Relaxed structures: Mg2NiAg

In Mg2NiAg, one Ag atom in 8 was replaced by Cu or Au. All runs used one cell of 32 atoms, in which the atoms and the lattice relaxed.

Mg2NiAg (Fm-3m), relaxed in mBEEF (VASP):
{"group": "Fm-3m", "cell": {"a": 6.312}, "sites": [["Ag", "4b", 0, 0, 0.5], ["Mg", "8c", 0.25, 0.25, 0.25], ["Ni", "4a", 0, 0, 0]]}

Mg2NiAg (Fm-3m), relaxed in r2SCAN+rVV10 (our DFT code):
{"group": "Fm-3m", "cell": {"a": 6.308}, "sites": [["Ag", "4b", 0, 0, 0.5], ["Mg", "8c", 0.25, 0.25, 0.25], ["Ni", "4a", 0, 0, 0]]}

Cu substituting for Ag in Mg2NiAg (Fm-3m), 1 in 8, relaxed in r2SCAN (our DFT code):
{"group": "Fm-3m", "cell": {"a": 12.617}, "sites": [["Ag", "4a", 0, 0, 0], ["Ag", "24d", 0, 0.25, 0.25], ["Cu", "4b", 0, 0, 0.5], ["Mg", "32f", 0.1224, 0.1224, 0.3776], ["Mg", "32f", 0.1254, 0.1254, 0.1254], ["Ni", "8c", 0.25, 0.25, 0.25], ["Ni", "24e", 0, 0, 0.2499]]}

Cu substituting for Ag in Mg2NiAg (Fm-3m), 1 in 8, relaxed in PBEsol (our DFT code):
{"group": "Fm-3m", "cell": {"a": 12.568}, "sites": [["Ag", "4a", 0, 0, 0], ["Ag", "24d", 0, 0.25, 0.25], ["Cu", "4b", 0, 0, 0.5], ["Mg", "32f", 0.1225, 0.1225, 0.3775], ["Mg", "32f", 0.1254, 0.1254, 0.1254], ["Ni", "8c", 0.25, 0.25, 0.25], ["Ni", "24e", 0, 0, 0.2496]]}

Cu substituting for Ag in Mg2NiAg (Fm-3m), 1 in 8, relaxed in mBEEF (VASP):
{"group": "Fm-3m", "cell": {"a": 12.58}, "sites": [["Ag", "4a", 0, 0, 0], ["Ag", "24d", 0, 0.25, 0.25], ["Cu", "4b", 0, 0, 0.5], ["Mg", "32f", 0.1227, 0.1227, 0.3773], ["Mg", "32f", 0.1254, 0.1254, 0.1254], ["Ni", "8c", 0.25, 0.25, 0.25], ["Ni", "24e", 0, 0, 0.2499]]}

Cu substituting for Ag in Mg2NiAg (Fm-3m), 1 in 8, relaxed in r2SCAN+rVV10 (our DFT code):
{"group": "Fm-3m", "cell": {"a": 12.569}, "sites": [["Ag", "4a", 0, 0, 0], ["Ag", "24d", 0, 0.25, 0.25], ["Cu", "4b", 0, 0, 0.5], ["Mg", "32f", 0.1224, 0.1224, 0.3776], ["Mg", "32f", 0.1254, 0.1254, 0.1254], ["Ni", "8c", 0.25, 0.25, 0.25], ["Ni", "24e", 0, 0, 0.2498]]}

Cu substituting for Ag in Mg2NiAg (Fm-3m), 1 in 8, relaxed in HSE06 (our DFT code):
{"group": "Fm-3m", "cell": {"a": 12.682}, "sites": [["Ag", "4a", 0, 0, 0], ["Ag", "24d", 0, 0.25, 0.25], ["Cu", "4b", 0, 0, 0.5], ["Mg", "32f", 0.1225, 0.1225, 0.3775], ["Mg", "32f", 0.1255, 0.1255, 0.1255], ["Ni", "8c", 0.25, 0.25, 0.25], ["Ni", "24e", 0, 0, 0.2495]]}

Au substituting for Ag in Mg2NiAg (Fm-3m), 1 in 8, relaxed in r2SCAN (our DFT code):
{"group": "Fm-3m", "cell": {"a": 12.655}, "sites": [["Ag", "4a", 0, 0, 0], ["Ag", "24d", 0, 0.25, 0.25], ["Au", "4b", 0, 0, 0.5], ["Mg", "32f", 0.1244, 0.1244, 0.3756], ["Mg", "32f", 0.1251, 0.1251, 0.1251], ["Ni", "8c", 0.25, 0.25, 0.25], ["Ni", "24e", 0, 0, 0.2494]]}

Au substituting for Ag in Mg2NiAg (Fm-3m), 1 in 8, relaxed in PBEsol (our DFT code):
{"group": "Fm-3m", "cell": {"a": 12.606}, "sites": [["Ag", "4a", 0, 0, 0], ["Ag", "24d", 0, 0.25, 0.25], ["Au", "4b", 0, 0, 0.5], ["Mg", "32f", 0.1245, 0.1245, 0.3755], ["Mg", "32f", 0.1251, 0.1251, 0.1251], ["Ni", "8c", 0.25, 0.25, 0.25], ["Ni", "24e", 0, 0, 0.2495]]}

Au substituting for Ag in Mg2NiAg (Fm-3m), 1 in 8, relaxed in LDA (VASP):
{"group": "Fm-3m", "cell": {"a": 12.44}, "sites": [["Ag", "4a", 0, 0, 0], ["Ag", "24d", 0, 0.25, 0.25], ["Au", "4b", 0, 0, 0.5], ["Mg", "32f", 0.1246, 0.1246, 0.3754], ["Mg", "32f", 0.1251, 0.1251, 0.1251], ["Ni", "8c", 0.25, 0.25, 0.25], ["Ni", "24e", 0, 0, 0.2495]]}

Au substituting for Ag in Mg2NiAg (Fm-3m), 1 in 8, relaxed in mBEEF (VASP):
{"group": "Fm-3m", "cell": {"a": 12.61}, "sites": [["Ag", "4a", 0, 0, 0], ["Ag", "24d", 0, 0.25, 0.25], ["Au", "4b", 0, 0, 0.5], ["Mg", "32f", 0.1242, 0.1242, 0.3758], ["Mg", "32f", 0.1251, 0.1251, 0.1251], ["Ni", "8c", 0.25, 0.25, 0.25], ["Ni", "24e", 0, 0, 0.2497]]}

Au substituting for Ag in Mg2NiAg (Fm-3m), 1 in 8, relaxed in r2SCAN+rVV10 (our DFT code):
{"group": "Fm-3m", "cell": {"a": 12.606}, "sites": [["Ag", "4a", 0, 0, 0], ["Ag", "24d", 0, 0.25, 0.25], ["Au", "4b", 0, 0, 0.5], ["Mg", "32f", 0.1244, 0.1244, 0.3756], ["Mg", "32f", 0.1251, 0.1251, 0.1251], ["Ni", "8c", 0.25, 0.25, 0.25], ["Ni", "24e", 0, 0, 0.2496]]}

Au substituting for Ag in Mg2NiAg (Fm-3m), 1 in 8, relaxed in HSE06 (our DFT code):
{"group": "Fm-3m", "cell": {"a": 12.716}, "sites": [["Ag", "4a", 0, 0, 0], ["Ag", "24d", 0, 0.25, 0.25], ["Au", "4b", 0, 0, 0.5], ["Mg", "32f", 0.1242, 0.1242, 0.3758], ["Mg", "32f", 0.1252, 0.1252, 0.1252], ["Ni", "8c", 0.25, 0.25, 0.25], ["Ni", "24e", 0, 0, 0.2494]]}
